Crystal record: Pr6Co16Ge6Si (Fm-3m)

The starting structure is that of Sc6Co16Si7 (Fm-3m), with Sc replaced by Pr, and the Si on one of its sites replaced by Ge.

VASP relaxed the atoms and the lattice in PBE, with PBE PAW potentials (Si, Co, Ge_d, Pr_3), a 520 eV cutoff, Gaussian smearing of 0.1 eV and 4×4×4 k-points along the computed cell's own vectors. The spins are collinear and spin–orbit coupling is left out, so no moment has an orbital part. An atom's moment is the part within a sphere round it, so the atoms' moments needn't add up to the cell's.

Computing times, on virtual CPUs of a shared Intel Xeon server
Method | k-points | Work | Runs | Total CPU time
PBE (VASP) | 4×4×4 | 1 cell of 29 atoms, relaxed | 3 | 2.5 h
A total includes any relaxation, mostly from another method's geometry, and further runs for band edges, spin states, other properties or references, whose cells and meshes can differ.

The 4f electrons of Pr are frozen in the core, as in Pr³⁺, so no computed moment includes theirs. By Hund's rules the free ion has 3.2 μB, from spin and orbit together, and a crystal's field can lower that. The PBE formation energy is against the pure elements, each relaxed by the same method, and has no fitted corrections. In a test on known compounds, such values lay typically 0.05 eV per atom from measured enthalpies, and over 0.18 in one case of ten. It doesn't show whether the crystal is stable against other compounds.

Net spin moment of the 29-atom cell, without the 4f electrons of Pr: PBE gives 7.55 μB
Formation energy: PBE gives −0.295 eV/atom
Volume: PBE gives 15.31 Å³ per atom

In PBE the state given has parallel spins, and no gap or one of under 0.1 eV. Its spins started with sizes of 2.5 μB on Co. The crystal was relaxed from a start with parallel spins. No other order was tried, so the true one is left open. The relaxation kept the symmetry of the atoms and their starting spins. Any distortions of under 0.02 Å were then averaged out.

The crystal is cubic (Fm-3m). Its 29-atom cell in fractional coordinates:
a, b, c = 8.563, 8.563, 8.563 Å; α, β, γ = 60°, 60°, 60°
Si 0 0 0
Co 0.8763 0.8763 0.3712
Co 0.8763 0.3712 0.8763
Co 0.3712 0.8763 0.8763
Co 0.8763 0.8763 0.8763
Co 0.1237 0.1237 0.6288
Co 0.1237 0.6288 0.1237
Co 0.6288 0.1237 0.1237
Co 0.1237 0.1237 0.1237
Co 0.6783 0.6783 0.965
Co 0.6783 0.965 0.6783
Co 0.965 0.6783 0.6783
Co 0.6783 0.6783 0.6783
Co 0.3217 0.3217 0.035
Co 0.3217 0.035 0.3217
Co 0.035 0.3217 0.3217
Co 0.3217 0.3217 0.3217
Ge 0 0 0.5
Ge 0.5 0 0.5
Ge 0 0.5 0.5
Ge 0.5 0.5 0
Ge 0 0.5 0
Ge 0.5 0 0
Pr 0.7158 0.7158 0.2842
Pr 0.2842 0.7158 0.2842
Pr 0.7158 0.2842 0.2842
Pr 0.2842 0.2842 0.7158
Pr 0.7158 0.2842 0.7158
Pr 0.2842 0.7158 0.7158

Spin moments in μB, without the 4f electrons of Pr, in the same order of atoms:
PBE: 0.00 0.50 0.50 0.50 0.50 0.50 0.50 0.50 0.50 0.48 0.48 0.48 0.48 0.48 0.48 0.48 0.48 −0.02 −0.02 −0.02 −0.02 −0.02 −0.02 −0.02 −0.02 −0.02 −0.02 −0.02 −0.02